Magnetic moments of RbNiSnO4 (Pnma)

The starting structure is that of KPbVO4 (Pnma), with V replaced by Ni, K replaced by Rb, and Pb replaced by Sn.

Method
VASP relaxed the atoms and the lattice in PBE+U, with PBE PAW potentials (O, Ni_pv, Rb_sv, Sn_d), a 520 eV cutoff, Gaussian smearing of 0.05 eV, U = 6.2 eV on Ni d and 3×4×3 k-points along the computed cell's own vectors. r2SCAN was run once at that geometry, with no U, from the same starting spins. The spins are collinear and spin–orbit coupling is left out, so no moment has an orbital part. An atom's moment is the part within a sphere round it, so the atoms' moments needn't add up to the cell's. In a test, such moments on V to Ni lay typically 0.2 to 0.4 μB from measured ordered moments. In a test, a search of spin orders like the one below ended with antiparallel spins for three in four known antiferromagnets, and with parallel ones for seven in eight ferromagnets.

Computing times, on virtual CPUs of a shared server
Method | k-points | Work | Runs | Total CPU time
PBE+U (VASP) | 3×4×3 | 1 cell of 28 atoms, relaxed | 29 | 33 h
r2SCAN (VASP) | 3×4×3 | 1 cell of 28 atoms, fixed geometry | 1 | 2 h
A total includes any relaxation, mostly from another method's geometry, and further runs for band edges, spin states, other properties or references, whose cells and meshes can differ.

The atoms moved far, or the cell changed much in shape, as it relaxed. So its bonds may not be those of the starting structure. The PBE+U formation energy is against the pure elements, each relaxed by the same method but with no U on Ni. It includes the fitted corrections of Wang et al. (2021) that the Materials Project uses: −0.687 eV for each O and −2.541 eV for each Ni. In a test on known compounds, such values lay typically 0.05 eV per atom from measured enthalpies, and over 0.18 in one case of ten. It doesn't show whether the crystal is stable against other compounds.

Structure
The crystal is orthorhombic (Pnma). Its 28-atom cell in fractional coordinates:
a, b, c = 7.619, 6.322, 9.593 Å; α, β, γ = 90°, 90°, 90°
O 0.0496 0.25 0.5616
O 0.9504 0.75 0.4384
O 0.5496 0.25 0.9384
O 0.4504 0.75 0.0616
O 0.6374 0.75 0.3402
O 0.3626 0.25 0.6598
O 0.1374 0.75 0.1598
O 0.8626 0.25 0.8402
O 0.6708 0.5197 0.6315
O 0.3292 0.0197 0.3685
O 0.1708 0.9803 0.8685
O 0.8292 0.4803 0.1315
O 0.3292 0.4803 0.3685
O 0.6708 0.9803 0.6315
O 0.8292 0.0197 0.1315
O 0.1708 0.5197 0.8685
Ni 0.7367 0.75 0.5291
Ni 0.2633 0.25 0.4709
Ni 0.2367 0.75 0.9709
Ni 0.7633 0.25 0.0291
Rb 0.7195 0.25 0.3818
Rb 0.2805 0.75 0.6182
Rb 0.2195 0.25 0.1182
Rb 0.7805 0.75 0.8818
Sn 0.8827 0.75 0.2331
Sn 0.1173 0.25 0.7669
Sn 0.3827 0.75 0.2669
Sn 0.6173 0.25 0.7331

Spin moments in μB, in the same order of atoms:
PBE+U: −0.24 0.24 −0.24 0.24 0.05 −0.05 0.05 −0.05 0.16 −0.16 0.16 −0.16 −0.16 0.16 −0.16 0.16 2.04 −2.04 2.04 −2.04 0.00 0.00 0.00 0.00 −0.04 0.04 −0.04 0.04
r2SCAN: −0.28 0.28 −0.28 0.28 0.07 −0.07 0.07 −0.07 0.20 −0.20 0.20 −0.20 −0.20 0.20 −0.20 0.20 1.90 −1.90 1.90 −1.90 0.00 0.00 0.00 0.00 −0.04 0.04 −0.04 0.04

Results
Net spin moment of the 28-atom cell: PBE+U gives 0.00 μB, r2SCAN gives 0.00 μB
Formation energy: PBE+U gives −1.465 eV/atom
Volume: PBE+U gives 16.50 Å³ per atom

In PBE+U the state given has antiparallel spins that cancel, and a gap at the computed k-points. Its spins started with sizes of 1 μB on Ni. The crystal was first relaxed from a start with parallel spins, and two other patterns of signs were then tried at that geometry. The lower lay 14 meV per atom of Ni below the first state, so it was relaxed in its turn and is the one given. The first had parallel spins, with a net moment of 12.00 μB for this cell. An order that wasn't tried may lie lower. The relaxation kept the symmetry of the atoms and their starting spins. Any distortions of under 0.02 Å were then averaged out.